Relaxed structures: Na5LiF6

One point defect at a time was put into Na5LiF6: F vacancy (site 2 of 3); Na vacancy (site 3 of 3); Li interstitial. The perfect cell has 36 atoms. Its lattice was held, and the atoms relaxed.

Na5LiF6 (P-3m1), relaxed in PBE (VASP):
{"group": "P-3m1", "cell": {"a": 3.248, "c": 15.993}, "sites": [["F", "2c", 0, 0, 0.2581], ["F", "2d", "1/3", "2/3", 0.43], ["F", "2d", "1/3", "2/3", 0.914], ["Li", "1b", 0, 0, 0.5], ["Na", "1a", 0, 0, 0], ["Na", "2d", "1/3", "2/3", 0.1721], ["Na", "2d", "1/3", "2/3", 0.6559]]}

A neutral F vacancy (site 2 of 3) in Na5LiF6 (P-3m1), 36-atom cell, spin-polarized, relaxed in PBE (VASP):
{"group": "P31m", "cell": {"a": 5.625, "c": 15.993}, "sites": [["F", "1a", 0, 0, 0.7419], ["F", "2b", "1/3", "2/3", 0.2582], ["F", "2b", "1/3", "2/3", 0.7418], ["F", "3c", 0, 0.3312, 0.4323], ["F", "3c", 0, 0.3332, 0.9127], ["F", "3c", 0, 0.6648, 0.5712], ["F", "3c", 0, 0.6668, 0.0837], ["Li", "1a", 0, 0, 0.4991], ["Li", "2b", "1/3", "2/3", 0.5033], ["Na", "1a", 0, 0, 0.9988], ["Na", "2b", "1/3", "2/3", 0.9978], ["Na", "3c", 0, 0.3323, 0.6565], ["Na", "3c", 0, 0.3412, 0.1693], ["Na", "3c", 0, 0.658, 0.3469], ["Na", "3c", 0, 0.6667, 0.8273]]}

A neutral Na vacancy (site 3 of 3) in Na5LiF6 (P-3m1), 36-atom cell, spin-polarized, relaxed in PBE (VASP):
35
Lattice="4.8713 2.8125 0 0 -5.6249 0 0 0 -15.9927" pbc="T T T"
Na 1.622 -2.809 -15.984
Na 3.236 0.004 -15.987
Na 4.865 2.808 -15.986
F 1.617 -4.69 -14.596
F 3.241 -1.878 -14.598
F 4.865 0.935 -14.597
Na 1.618 -0.944 -13.229
Na 4.863 -0.943 -13.238
Na 3.241 1.869 -13.228
F 1.618 -2.82 -11.852
F 4.865 2.808 -11.851
F 3.248 -0.012 -11.848
Na 1.601 -4.684 -10.481
Na 0.002 -1.892 -10.472
Na 3.251 -1.886 -10.458
F 1.632 -0.926 -9.171
F 3.241 1.826 -9.173
F 4.867 -0.938 -9.07
Li 4.855 -2.65 -7.855
Li 3.279 0.014 -7.937
Li 1.457 -2.879 -7.849
F 3.11 -1.936 -7.015
F 1.693 0.897 -6.989
F 4.851 1.081 -7.006
Na 3.229 -3.749 -5.499
Na 1.613 -0.923 -5.502
F 1.704 -2.75 -4.07
F 3.142 0.06 -4.063
F 4.857 2.711 -4.071
Na 1.563 -4.656 -2.763
Na 3.281 -1.843 -2.763
Na 4.858 0.889 -2.764
F 3.239 -3.747 -1.353
F 1.615 -0.935 -1.354
F 4.863 -0.935 -1.347

A neutral Li interstitial in Na5LiF6 (P-3m1), 36-atom cell, spin-polarized, relaxed in PBE (VASP):
37
Lattice="4.8713 2.8125 0 0 -5.6249 0 0 0 -15.9927" pbc="T T T"
Na 1.63 -2.811 -15.991
Na 3.252 0.004 -15.991
F 0.073 -1.834 -14.666
F 3.32 -1.832 -14.666
F 1.7 0.981 -14.664
Na 0.134 -3.667 -13.354
Na 1.763 -0.863 -13.354
Na 3.39 1.957 -13.351
F 1.841 -2.695 -11.992
F 0.222 0.128 -12.032
F 3.458 0.129 -11.992
Na 0.274 -1.72 -10.69
Na 3.519 -1.715 -10.69
Na 1.884 1.088 -10.73
F 0.313 -3.429 -9.213
F 2.058 -0.827 -9.213
F 4.262 2.461 -9.237
Li 0.927 0.535 -8.477
Li 1.287 -2.259 -7.995
Li 3.558 -0.569 -7.995
Li 3.91 2.258 -7.523
F 2.791 -1.991 -6.791
F 0.569 0.329 -6.764
F 4.542 0.6 -6.791
Na 1.358 -1.09 -5.304
Na 4.607 -1.092 -5.304
Na 3.002 1.733 -5.255
F 1.422 -2.934 -4
F 3.041 -0.113 -4
F 4.662 2.691 -3.955
Na 3.118 -1.943 -2.636
Na 1.491 0.861 -2.64
Na 4.748 0.859 -2.636
F 1.562 -0.974 -1.323
F 4.809 -0.972 -1.323
F 3.182 1.837 -1.326
Na 0.005 0.003 0.001
